Triclinic C7H7BrO4 from first principles

C7H7BrO4 was built from C7H7ClO4 (P-1) by replacing Cl by Br.

HSE06+D3: hybrid DFT (VASP), gave the structure
r2SCAN+D3(BJ): meta-GGA DFT (our DFT code), relaxed for itself

Computing times, on virtual CPUs of a shared AMD EPYC server
Method | k-points | One run
HSE06+D3 (VASP) | 4×2×1 | not given
r2SCAN+D3(BJ) (our DFT code) | 6×3×2 | 1.9 min on 1 CPU
r2SCAN+D4 (VASP) | 6×3×2 | not given
HLE17 (VASP) | 6×3×2 | not given
DD-PBE0 (our DFT code) | 3×2×1 | 79 s on 1 CPU
HSE06+BSE (VASP) | 7×3×2 | not given
One run is the wall time to compute the 38-atom cell from scratch, at fixed geometry with those k-points, plus any analysis of its bands, orbitals and charges, which differs between methods. One run of DD-PBE0 (our DFT code) leaves out the run for its permittivity. Semilocal runs correct the energies, forces and stresses of HSE06+D3 (VASP) for a coarse k-mesh, and a single run's time leaves them out. The time of a method with +BSE in its name includes its semilocal bands and screening, but not the run whose gap it borrows.

The formation energy's elemental references include the Br2 molecule and diamond-cubic C. HSE06+D3 (VASP): In tests on layered crystals, this functional mostly had a layer's own lattice within 1%, but put the layers 2 to 3% too far apart. The HSE06+D3 k-mesh is coarse, which can put its gap about 0.1 eV off.

data_C7H7BrO4
_symmetry_space_group_name_H-M 'P-1'
_symmetry_Int_Tables_number 2
_cell_length_a 3.872
_cell_length_b 8.201
_cell_length_c 13.046
_cell_angle_alpha 82.35
_cell_angle_beta 88.27
_cell_angle_gamma 83.91
loop_
_atom_site_label
_atom_site_fract_x
_atom_site_fract_y
_atom_site_fract_z
H1 0.6889 0.1449 0.2431
H2 0.36 0.9007 0.0728
H3 0.8334 0.0292 0.4221
H4 0.213 0.2007 0.0972
H5 0.946 0.328 0.0345
H6 0.551 0.5577 0.3668
H7 0.2213 0.4298 0.1562
C1 0.4948 0.7512 0.2387
C2 0.4683 0.0814 0.7957
C3 0.6569 0.0168 0.2708
C4 0.2608 0.049 0.6291
C5 0.2997 0.214 0.5947
C6 0.418 0.3141 0.6598
C7 0.3547 0.649 0.1689
O1 0.3219 0.4966 0.207
O2 0.2726 0.7076 0.079
O3 0.5542 0.0116 0.8921
O4 0.0709 0.3054 0.0994
Br1 0.1893 0.2991 0.4567

Method | Band gap (eV) | Formation energy (eV/atom) | Volume per atom (Å³)
HSE06+D3 | 3.79 | n/a | 10.74
r2SCAN+D3(BJ) | 2.89 | −0.546 | 10.41

In HSE06+D3 the gap is indirect; the valence edge is mainly C p and Br p. The hybrid DD-PBE0 in our DFT code disagrees on the band gap, giving 5.38 eV. Excitons were added by the Bethe-Salpeter equation (HSE06+BSE, in VASP), on r2SCAN bands moved rigidly to the gap of HSE06+D3. In tests, such excitons' binding energies lay 10 to 90% above those of published calculations. The ions are held still. In a polar crystal their screening weakens the real binding, at times severalfold if it is well under 1 eV. HSE06's gap is often 1 to 3 eV too narrow in a wide-gap crystal, and about 1 eV in a thin film, which puts the excitons too low by as much, and an index up to 15% too high. In HSE06+BSE, the lowest direct exciton's binding energy is 1.45 eV and the lowest bright exciton's energy is 2.40 eV. The binding energy counts from the smallest direct gap, and that exciton is bright.

At 0 K, rVV10 in our DFT code finds no imaginary vibration at the zone centre.